Relaxed structures: SrPd2Au4

One point defect at a time was put into SrPd2Au4: Sr vacancy; Pd vacancy. The perfect cell has 28 atoms. Its lattice was held, and the atoms relaxed.

SrPd2Au4 (I4/mmm), relaxed in PBEsol:
{"group": "I4/mmm", "cell": {"a": 6.953, "c": 5.379}, "sites": [["Au", "8h", 0.1981, 0.1981, 0.5], ["Pd", "4d", 0, 0.5, 0.25], ["Sr", "2a", 0, 0, 0]]}

SrPd2Au4 (I4/mmm), relaxed in r2SCAN+SOC:
{"group": "I4/mmm", "cell": {"a": 7.016, "c": 5.416}, "sites": [["Au", "8h", 0.1972, 0.1972, 0.5], ["Pd", "4d", 0, 0.5, 0.25], ["Sr", "2a", 0, 0, 0]]}

A neutral Sr vacancy in SrPd2Au4 (I4/mmm), 28-atom cell, relaxed in r2SCAN:
{"group": "I4/mmm", "cell": {"a": 9.941, "c": 10.865}, "sites": [["Au", "8i", 0, 0.2767, 0], ["Au", "8j", 0, 0.3116, 0.5], ["Au", "16n", 0, 0.1977, 0.2498], ["Pd", "16m", 0.2487, 0.2487, 0.3748], ["Sr", "2b", 0, 0, 0.5], ["Sr", "4d", 0, 0.5, 0.25]]}

A neutral Sr vacancy in SrPd2Au4 (I4/mmm), 28-atom cell, relaxed in PBEsol:
{"group": "I4/mmm", "cell": {"a": 9.833, "c": 10.758}, "sites": [["Au", "8i", 0, 0.2757, 0], ["Au", "8j", 0, 0.3121, 0.5], ["Au", "16n", 0, 0.1981, 0.2503], ["Pd", "16m", 0.2488, 0.2488, 0.3748], ["Sr", "2b", 0, 0, 0.5], ["Sr", "4d", 0, 0.5, 0.25]]}

A neutral Sr vacancy in SrPd2Au4 (I4/mmm), 28-atom cell, relaxed in r2SCAN+SOC:
{"group": "I4/mmm", "cell": {"a": 9.923, "c": 10.831}, "sites": [["Au", "8i", 0, 0.278, 0], ["Au", "8j", 0, 0.3118, 0.5], ["Au", "16n", 0, 0.1971, 0.2494], ["Pd", "16m", 0.2486, 0.2486, 0.3748], ["Sr", "2b", 0, 0, 0.5], ["Sr", "4d", 0, 0.5, 0.25]]}

A neutral Pd vacancy in SrPd2Au4 (I4/mmm), 28-atom cell, relaxed in r2SCAN:
{"group": "I-42m", "cell": {"a": 9.941, "c": 10.865}, "sites": [["Au", "16j", 0.0501, 0.2485, 0.6257], ["Au", "16j", 0.0552, 0.2504, 0.125], ["Pd", "2b", 0, 0, 0.5], ["Pd", "4c", 0, 0.5, 0], ["Pd", "4d", 0, 0.5, 0.25], ["Pd", "4e", 0, 0, 0.2398], ["Sr", "8i", 0.2479, 0.2479, 0.8757]]}

A neutral Pd vacancy in SrPd2Au4 (I4/mmm), 28-atom cell, relaxed in PBEsol:
{"group": "I-42m", "cell": {"a": 9.833, "c": 10.758}, "sites": [["Au", "16j", 0.05, 0.2487, 0.6259], ["Au", "16j", 0.0544, 0.2501, 0.1246], ["Pd", "2b", 0, 0, 0.5], ["Pd", "4c", 0, 0.5, 0], ["Pd", "4d", 0, 0.5, 0.25], ["Pd", "4e", 0, 0, 0.2403], ["Sr", "8i", 0.2483, 0.2483, 0.8755]]}

A neutral Pd vacancy in SrPd2Au4 (I4/mmm), 28-atom cell, relaxed in r2SCAN+SOC:
{"group": "I-42m", "cell": {"a": 9.923, "c": 10.831}, "sites": [["Au", "16j", 0.0505, 0.2484, 0.6257], ["Au", "16j", 0.0556, 0.2505, 0.1251], ["Pd", "2b", 0, 0, 0.5], ["Pd", "4c", 0, 0.5, 0], ["Pd", "4d", 0, 0.5, 0.25], ["Pd", "4e", 0, 0, 0.2392], ["Sr", "8i", 0.2478, 0.2478, 0.8758]]}
